Crystal record: LiSrSb (P63/mmc)

LiSrSb was built from LiSrAs (P63/mmc) by replacing As by Sb.

VASP relaxed the cell in HSE06, with PBE PAW potentials (Li_sv, Sr_sv, Sb_GW), a 520 eV cutoff, Gaussian smearing of 0.02 eV, 25% exact exchange screened at 0.2 1/Å, and energies, forces and stresses corrected to twice the k-points along each axis by r2SCAN's change. A copy was also relaxed with r2SCAN (VASP) and the machine-learned potential SevenNet-l3i5+D3(BJ).

Computing times, on virtual CPUs of a shared AMD EPYC server
Method | k-points | One run
HSE06 (VASP) | 4×4×2 | 6.9 min on 1 CPU
r2SCAN (VASP) | 7×7×4 | 1.8 min on 1 CPU
mBJ (VASP) | 7×7×4 | 81 s on 1 CPU
DD-RSH-CAM (VASP) | 4×4×2 | 3.7 min on 2 CPUs
HSE06+BSE (VASP) | 8×8×4 | 22 min on 16 CPUs
SevenNet-l3i5+D3(BJ) | n/a | under 1 s on 1 CPU
One run is the wall time to compute the 6-atom cell from scratch, at fixed geometry with those k-points, plus any analysis of its bands, orbitals and charges, which differs between methods. One run of DD-RSH-CAM (VASP) leaves out the run for its permittivity. Semilocal runs correct the energies, forces and stresses of HSE06 (VASP) for a coarse k-mesh, and a single run's time leaves them out. The time of a method with +BSE in its name includes its semilocal bands and screening, but not the run whose gap it borrows.

A machine-learned potential finds that this structure, once disturbed, distorts and gains at least 15 meV per atom. Spin-orbit coupling is left out of the properties listed below, though the crystal holds Sb. Optical values are for the mean permittivity over polarisations, from direct transitions, broadened by 0.1 eV or more, and lack excitons, local fields and phonons. They have a k-mesh of their own (12×12×8), which can leave them a few per cent off. For HSE06 they come from its own bands, often on a coarser mesh. The onset of absorption is not the band gap. In tests on known crystals, it was typically 23% too low in PBEsol and 8% too low in r2SCAN, but 9% too high with the hybrid HSE06. The HSE06 k-mesh is coarse, which can put its gap about 0.05 eV off.

The crystal is hexagonal (P63/mmc). Its primitive cell in fractional coordinates:
a, b, c = 4.785, 4.785, 8.481 Å; α, β, γ = 90°, 90°, 120°
Li 0.3333 0.6667 0.25
Li 0.6667 0.3333 0.75
Sb 0.3333 0.6667 0.75
Sb 0.6667 0.3333 0.25
Sr 0 0 0
Sr 0 0 0.5

Property | Method and value
Band gap (eV) | HSE06 gives 1.36, r2SCAN gives 1.21
Formation energy (eV/atom) | HSE06 gives −1.077, r2SCAN gives −1.135, SevenNet-l3i5+D3(BJ) gives −0.975
Volume per atom (Å³) | HSE06 gives 28.03, r2SCAN gives 28.25, SevenNet-l3i5+D3(BJ) gives 26.88
Onset of strong absorption (10 per μm), in eV | HSE06 gives 2.57, r2SCAN gives 2.30

In HSE06 the gap is indirect; the valence edge is mainly Sb p; the conduction edge is mainly Sr d. Local-orbital LDA in the program SIESTA disagrees on the band gap, giving 0.48 eV. LDA in the program Quantum ESPRESSO disagrees on the band gap, giving 0.55 eV.

At 0 K, PBEsol in the program VASP finds no imaginary vibration at the zone centre, though SevenNet-l3i5+D3(BJ) finds a vibration that is very soft or unstable.